Orthorhombic TiNiSi4 from first principles

The starting structure is that of TiSi2 (Cmcm), with half of the Ti replaced by Ni in one ordered arrangement.

PBEsol: plane-wave DFT (VASP), gave the structure
SevenNet-l3i5: machine-learned potential, relaxed for itself

Computing times, on virtual CPUs of a shared server
Method | k-points | One run
PBEsol (VASP) | 11×11×11 | 3.1 min on 2 CPUs
r2SCAN (VASP) | 11×11×11 | 23 min on 2 CPUs
SevenNet-l3i5 | n/a | under 1 s on 1 CPU
One run is the wall time to compute the 6-atom cell from scratch, at fixed geometry with those k-points, plus any analysis of its bands, orbitals and charges, which differs between methods.

A machine-learned potential finds that this structure, once disturbed, distorts and gains at least 55 meV per atom. The density of states is a broadened average over interpolated bands, and can be 20% or more from the value at the Fermi level itself. The properties listed below are for a state with no moment on Ni.

data_TiNiSi4
_symmetry_space_group_name_H-M 'Amm2'
_symmetry_Int_Tables_number 38
_cell_length_a 3.591
_cell_length_b 3.519
_cell_length_c 12.415
_cell_angle_alpha 90
_cell_angle_beta 90
_cell_angle_gamma 90
loop_
_atom_site_label
_atom_site_fract_x
_atom_site_fract_y
_atom_site_fract_z
Si1 0.5 0 0.4285
Si2 0 0 0.5597
Si3 0.5 0 0.7603
Si4 0 0 0.2567
Ti1 0.5 0 0.1025
Ni1 0 0 0.8922

At 0 K, SevenNet-l3i5 finds it unstable against strain.

Property | Method and value
Formation energy (eV/atom) | PBEsol gives −0.306, SevenNet-l3i5 gives −0.314
Volume per atom (Å³) | PBEsol gives 13.07, SevenNet-l3i5 gives 13.37
Density of states at E_F (states/eV per atom) | PBEsol gives 0.56

It has no band gap in PBEsol, and the states at the Fermi level are mainly Ti d and Ni d.